Relaxed structures: GaAlTeS

In GaAlTeS, one Te atom in 9 was replaced by Sb or Bi. All runs used one cell of 36 atoms, in which the atoms and the lattice relaxed.

GaAlTeS (P3m1), relaxed in rVV10 (our DFT code):
{"group": "P3m1", "cell": {"a": 3.916, "c": 8.081}, "sites": [["Al", "1a", 0, 0, 0.2926], ["Ga", "1a", 0, 0, 0.9845], ["S", "1b", "1/3", "2/3", 0.4018], ["Te", "1c", "2/3", "1/3", 0.8125]]}

GaAlTeS (P3m1), relaxed in BEEF-vdW (VASP):
{"group": "P3m1", "cell": {"a": 3.9, "c": 8.633}, "sites": [["Al", "1a", 0, 0, 0.7177], ["Ga", "1a", 0, 0, 0.0071], ["S", "1b", "1/3", "2/3", 0.615], ["Te", "1c", "2/3", "1/3", 0.1688]]}

GaAlTeS (P3m1), relaxed in r2SCAN+rVV10 (our DFT code):
{"group": "P3m1", "cell": {"a": 3.842, "c": 8.162}, "sites": [["Al", "1a", 0, 0, 0.2883], ["Ga", "1a", 0, 0, 0.9867], ["S", "1b", "1/3", "2/3", 0.3971], ["Te", "1c", "2/3", "1/3", 0.8192]]}

GaAlTeS (P3m1), relaxed in HSE06+D3(BJ) (our DFT code):
{"group": "P3m1", "cell": {"a": 3.803, "c": 7.919}, "sites": [["Al", "1a", 0, 0, 0.707], ["Ga", "1a", 0, 0, 0.0168], ["S", "1b", "1/3", "2/3", 0.5947], ["Te", "1c", "2/3", "1/3", 0.1901]]}

Sb substituting for Te in GaAlTeS (P3m1), 1 in 9, spin-polarized, relaxed in r2SCAN+D3(BJ) (our DFT code):
{"group": "R3m", "cell": {"a": 11.43, "c": 24.753}, "sites": [["Al", "9b", 0.1103, 0.5551, 0.6515], ["Al", "9b", 0.1105, 0.221, 0.6515], ["Al", "9b", 0.1111, 0.2222, 0.3175], ["Ga", "9b", 0.1051, 0.2102, 0.2183], ["Ga", "9b", 0.1105, 0.5553, 0.5521], ["Ga", "9b", 0.1105, 0.2211, 0.5521], ["S", "9b", 0.2218, 0.4436, 0.6871], ["S", "9b", 0.222, 0.111, 0.688], ["S", "9b", 0.2221, 0.4442, 0.0214], ["Sb", "3a", 0, 0, 0.1545], ["Te", "3a", 0, 0, 0.4949], ["Te", "3a", 0, 0, 0.8293], ["Te", "18c", 0.0008, 0.3325, 0.1628]]}

Sb substituting for Te in GaAlTeS (P3m1), 1 in 9, spin-polarized, relaxed in rVV10 (our DFT code):
{"group": "R3m", "cell": {"a": 11.654, "c": 24.561}, "sites": [["Al", "9b", 0.1101, 0.5551, 0.6528], ["Al", "9b", 0.1104, 0.2208, 0.6529], ["Al", "9b", 0.1108, 0.5554, 0.9856], ["Ga", "9b", 0.1048, 0.2096, 0.2175], ["Ga", "9b", 0.1105, 0.221, 0.5515], ["Ga", "9b", 0.1106, 0.5553, 0.5513], ["S", "9b", 0.2217, 0.1108, 0.6897], ["S", "9b", 0.2217, 0.4435, 0.6887], ["S", "9b", 0.222, 0.444, 0.023], ["Sb", "3a", 0, 0, 0.1519], ["Te", "3a", 0, 0, 0.4926], ["Te", "3a", 0, 0, 0.827], ["Te", "18c", 0.0006, 0.3348, 0.8272]]}

Sb substituting for Te in GaAlTeS (P3m1), 1 in 9, spin-polarized, relaxed in BEEF-vdW (VASP):
{"group": "R3m", "cell": {"a": 11.613, "c": 26.136}, "sites": [["Al", "9b", 0.1102, 0.5551, 0.6496], ["Al", "9b", 0.1107, 0.2213, 0.6499], ["Al", "9b", 0.111, 0.222, 0.3156], ["Ga", "9b", 0.1043, 0.2087, 0.2199], ["Ga", "9b", 0.1105, 0.5552, 0.5539], ["Ga", "9b", 0.1108, 0.2215, 0.5542], ["S", "9b", 0.222, 0.444, 0.6836], ["S", "9b", 0.2221, 0.4441, 0.0177], ["S", "9b", 0.2221, 0.111, 0.6842], ["Sb", "3a", 0, 0, 0.1573], ["Te", "3a", 0, 0, 0.4992], ["Te", "3a", 0, 0, 0.833], ["Te", "18c", 0.0007, 0.3349, 0.8331]]}

Sb substituting for Te in GaAlTeS (P3m1), 1 in 9, spin-polarized, relaxed in r2SCAN+rVV10 (our DFT code):
{"group": "R3m", "cell": {"a": 11.439, "c": 24.782}, "sites": [["Al", "9b", 0.1103, 0.5551, 0.6515], ["Al", "9b", 0.1105, 0.221, 0.6515], ["Al", "9b", 0.1111, 0.5555, 0.9842], ["Ga", "9b", 0.1051, 0.2103, 0.2183], ["Ga", "9b", 0.1105, 0.5552, 0.552], ["Ga", "9b", 0.1106, 0.2211, 0.552], ["S", "9b", 0.2218, 0.4436, 0.6872], ["S", "9b", 0.222, 0.111, 0.6881], ["S", "9b", 0.2221, 0.4443, 0.0215], ["Sb", "3a", 0, 0, 0.1545], ["Te", "3a", 0, 0, 0.4949], ["Te", "3a", 0, 0, 0.8293], ["Te", "18c", 0.0008, 0.3349, 0.8294]]}

Bi substituting for Te in GaAlTeS (P3m1), 1 in 9, spin-polarized, relaxed in r2SCAN+D3(BJ) (our DFT code):
{"group": "R3m", "cell": {"a": 11.448, "c": 24.788}, "sites": [["Al", "9b", 0.1101, 0.5551, 0.6512], ["Al", "9b", 0.1103, 0.2207, 0.6516], ["Al", "9b", 0.111, 0.2219, 0.3178], ["Bi", "3a", 0, 0, 0.15], ["Ga", "9b", 0.1054, 0.2108, 0.2187], ["Ga", "9b", 0.1104, 0.2208, 0.5523], ["Ga", "9b", 0.1108, 0.5554, 0.552], ["S", "9b", 0.2219, 0.4437, 0.6868], ["S", "9b", 0.222, 0.444, 0.0214], ["S", "9b", 0.2222, 0.1111, 0.688], ["Te", "3a", 0, 0, 0.4954], ["Te", "3a", 0, 0, 0.8295], ["Te", "18c", 0.0006, 0.3349, 0.83]]}

Bi substituting for Te in GaAlTeS (P3m1), 1 in 9, spin-polarized, relaxed in rVV10 (our DFT code):
{"group": "R3m", "cell": {"a": 11.675, "c": 24.591}, "sites": [["Al", "9b", 0.1099, 0.555, 0.6524], ["Al", "9b", 0.1102, 0.2204, 0.653], ["Al", "9b", 0.1111, 0.5555, 0.986], ["Bi", "3a", 0, 0, 0.1474], ["Ga", "9b", 0.1053, 0.2105, 0.218], ["Ga", "9b", 0.1103, 0.2207, 0.5517], ["Ga", "9b", 0.1107, 0.5553, 0.5511], ["S", "9b", 0.2217, 0.1109, 0.6898], ["S", "9b", 0.2218, 0.4437, 0.6883], ["S", "9b", 0.2219, 0.4438, 0.0231], ["Te", "3a", 0, 0, 0.493], ["Te", "3a", 0, 0, 0.8272], ["Te", "18c", 0.0004, 0.3349, 0.8278]]}

Bi substituting for Te in GaAlTeS (P3m1), 1 in 9, spin-polarized, relaxed in BEEF-vdW (VASP):
{"group": "R3m", "cell": {"a": 11.633, "c": 26.178}, "sites": [["Al", "9b", 0.1102, 0.5551, 0.6493], ["Al", "9b", 0.1106, 0.2212, 0.65], ["Al", "9b", 0.1108, 0.2216, 0.3157], ["Bi", "3a", 0, 0, 0.1527], ["Ga", "9b", 0.1046, 0.2092, 0.2202], ["Ga", "9b", 0.1107, 0.5553, 0.5538], ["Ga", "9b", 0.1107, 0.2214, 0.5546], ["S", "9b", 0.222, 0.444, 0.0176], ["S", "9b", 0.2221, 0.4442, 0.6834], ["S", "9b", 0.2222, 0.4443, 0.3508], ["Te", "3a", 0, 0, 0.4998], ["Te", "3a", 0, 0, 0.8332], ["Te", "18c", 0.0004, 0.3348, 0.8337]]}

Bi substituting for Te in GaAlTeS (P3m1), 1 in 9, spin-polarized, relaxed in r2SCAN+rVV10 (our DFT code):
{"group": "R3m", "cell": {"a": 11.456, "c": 24.813}, "sites": [["Al", "9b", 0.1101, 0.555, 0.6512], ["Al", "9b", 0.1103, 0.2207, 0.6516], ["Al", "9b", 0.111, 0.222, 0.3178], ["Bi", "3a", 0, 0, 0.15], ["Ga", "9b", 0.1054, 0.2109, 0.2186], ["Ga", "9b", 0.1104, 0.2208, 0.5523], ["Ga", "9b", 0.1107, 0.5553, 0.5519], ["S", "9b", 0.2219, 0.4437, 0.6869], ["S", "9b", 0.222, 0.4441, 0.0215], ["S", "9b", 0.2221, 0.1111, 0.6882], ["Te", "3a", 0, 0, 0.4953], ["Te", "3a", 0, 0, 0.8295], ["Te", "18c", 0.0006, 0.335, 0.8299]]}
